Relaxed structures: Sr2CuOsO6

Films of Sr2CuOsO6 with (100) faces were cut to different thicknesses. Each has the bulk's composition, and bare surfaces. The in-plane lattice was held at the bulk's, and all atoms relaxed.

Sr2CuOsO6 (I4/m), spin-polarized, relaxed in r2SCAN:
{"group": "I4/m", "cell": {"a": 5.322, "c": 8.671}, "sites": [["Cu", "2a", 0, 0, 0], ["O", "4e", 0, 0, 0.2741], ["O", "8h", 0.1894, 0.6974, 0.5], ["Os", "2b", 0, 0, 0.5], ["Sr", "4d", 0, 0.5, 0.25]]}

Sr2CuOsO6 (I4/m), spin-polarized, relaxed in PBEsol (doubtful):
{"group": "I4/m", "cell": {"a": 5.333, "c": 8.535}, "sites": [["Cu", "2a", 0, 0, 0], ["O", "4e", 0, 0, 0.2737], ["O", "8h", 0.1853, 0.6959, 0.5], ["Os", "2b", 0, 0, 0.5], ["Sr", "4d", 0, 0.5, 0.25]]}

The (100) surface of Sr2CuOsO6 (I4/m), 5.3 Å film, spin-polarized, relaxed in r2SCAN:
20
Lattice="5.3217 0 0 0 8.6713 0 0 0 17.7544" pbc="T T F"
O 3.767 0 5.985
O 1.088 0 6.785
O 0.907 4.336 6.98
Os 2.797 0 7.409
Sr 0 2.204 7.365
Sr 0 6.467 7.365
Cu 2.459 4.336 7.827
O 2.518 1.761 7.931
O 2.518 6.91 7.931
O 4.187 0 8.712
O 3.795 4.336 9.042
O 0.143 2.574 9.823
O 0.143 6.097 9.823
Cu 0.202 0 9.928
Os 5.185 4.336 10.345
Sr 2.66 2.131 10.389
Sr 2.66 6.54 10.389
O 1.754 0 10.774
O 1.573 4.336 10.969
O 4.215 4.336 11.769

The (100) surface of Sr2CuOsO6 (I4/m), 5.3 Å film, spin-polarized, relaxed in PBEsol:
20
Lattice="5.3334 0 0 0 8.5353 0 0 0 17.7544" pbc="T T F"
O 3.79 0 5.995
O 1.1 0 6.77
O 0.911 4.268 6.984
Os 2.806 0 7.417
Sr 0.009 2.156 7.38
Sr 0.009 6.38 7.38
Cu 2.451 4.268 7.844
O 2.514 1.759 7.942
O 2.514 6.776 7.942
O 4.206 0 8.712
O 3.794 4.268 9.042
O 0.152 2.509 9.813
O 0.152 6.027 9.813
Cu 0.216 0 9.91
Os 5.194 4.268 10.337
Sr 2.657 2.112 10.374
Sr 2.657 6.423 10.374
O 1.755 0 10.771
O 1.566 4.268 10.985
O 4.21 4.268 11.759

The (100) surface of Sr2CuOsO6 (I4/m), 8.0 Å film, spin-polarized, relaxed in r2SCAN:
30
Lattice="5.3217 0 0 0 8.6713 0 0 0 20.4205" pbc="T T F"
O 3.869 0 6.087
O 1.238 4.336 6.496
O 1.06 0 7.223
Sr 0.162 2.398 7.388
Sr 0.162 6.273 7.388
Os 2.858 0 7.474
Cu 2.655 4.336 7.592
O 2.679 1.85 7.763
O 2.679 6.822 7.763
O 4.342 4.336 8.51
O 3.738 0 9.129
O 1.634 4.336 9.262
Cu 0 0 10.21
Sr 2.661 2.243 10.21
O 0 2.327 10.21
Os 0 4.336 10.21
O 0 6.344 10.21
Sr 2.661 6.428 10.21
O 3.688 4.336 11.159
O 1.584 0 11.291
O 0.979 4.336 11.911
O 2.643 1.85 12.658
O 2.643 6.822 12.658
Cu 2.667 4.336 12.829
Os 2.464 0 12.946
Sr 5.159 2.398 13.032
Sr 5.159 6.273 13.032
O 4.261 0 13.197
O 4.084 4.336 13.924
O 1.452 0 14.334

The (100) surface of Sr2CuOsO6 (I4/m), 10.7 Å film, spin-polarized, relaxed in PBEsol (doubtful):
40
Lattice="5.3334 0 0 0 8.5353 0 0 0 23.0866" pbc="T T F"
O 3.93 0 6.004
O 1.292 4.268 6.602
O 1.149 0 7.002
Os 2.925 0 7.401
Sr 0.22 2.306 7.377
Sr 0.22 6.229 7.377
Cu 2.727 4.268 7.674
O 2.681 1.816 7.816
O 2.681 6.719 7.816
O 4.433 4.268 8.525
O 3.993 0 8.942
O 1.779 4.268 9.423
O 0.115 2.336 10.084
O 0.115 6.199 10.084
Os 0.082 4.268 10.189
Cu 0.048 0 10.291
Sr 2.794 2.098 10.252
Sr 2.794 6.437 10.252
O 1.732 0 11.135
O 3.848 4.268 11.236
O 4.152 0 11.851
O 0.935 4.268 11.952
Sr 5.206 2.169 12.834
Cu 2.619 4.268 12.796
Sr 5.206 6.366 12.834
Os 2.585 0 12.897
O 2.552 1.932 13.003
O 2.552 6.604 13.003
O 0.888 0 13.664
O 4.007 4.268 14.145
O 3.568 0 14.562
O 5.319 2.451 15.271
O 5.319 6.084 15.271
Cu 5.273 0 15.412
Sr 2.446 1.962 15.71
Os 5.075 4.268 15.686
Sr 2.446 6.574 15.71
O 1.518 4.268 16.084
O 1.375 0 16.484
O 4.07 4.268 17.083
